Relaxed structures: Pb2STe

In Pb2STe, every Pb atom was replaced by Ge or Cd. Each began in the structure of Pb2STe, and the atoms and the lattice relaxed within its symmetry.

Ge2STe (R-3m), unstable to distortion according to a learned potential, relaxed in PBEsol (VASP):
{"group": "R-3m", "cell": {"a": 3.987, "c": 19.356}, "sites": [["Ge", "6c", 0, 0, 0.2592], ["S", "3a", 0, 0, 0], ["Te", "3b", 0, 0, 0.5]]}

Ge2STe (R-3m), unstable to distortion according to a learned potential, relaxed in PBE (CP2K):
{"group": "R-3m", "cell": {"a": 4.076, "c": 19.755}, "sites": [["Ge", "6c", 0, 0, 0.2589], ["S", "3a", 0, 0, 0], ["Te", "3b", 0, 0, 0.5]]}

Cd2STe (R-3m), unstable to distortion according to a learned potential, relaxed in PBEsol (VASP):
{"group": "R-3m", "cell": {"a": 4.008, "c": 20.134}, "sites": [["Cd", "6c", 0, 0, 0.2593], ["S", "3a", 0, 0, 0], ["Te", "3b", 0, 0, 0.5]]}

Cd2STe (R-3m), unstable to distortion according to a learned potential, relaxed in PBE (CP2K):
{"group": "R-3m", "cell": {"a": 4.109, "c": 20.442}, "sites": [["Cd", "6c", 0, 0, 0.2587], ["S", "3a", 0, 0, 0], ["Te", "3b", 0, 0, 0.5]]}
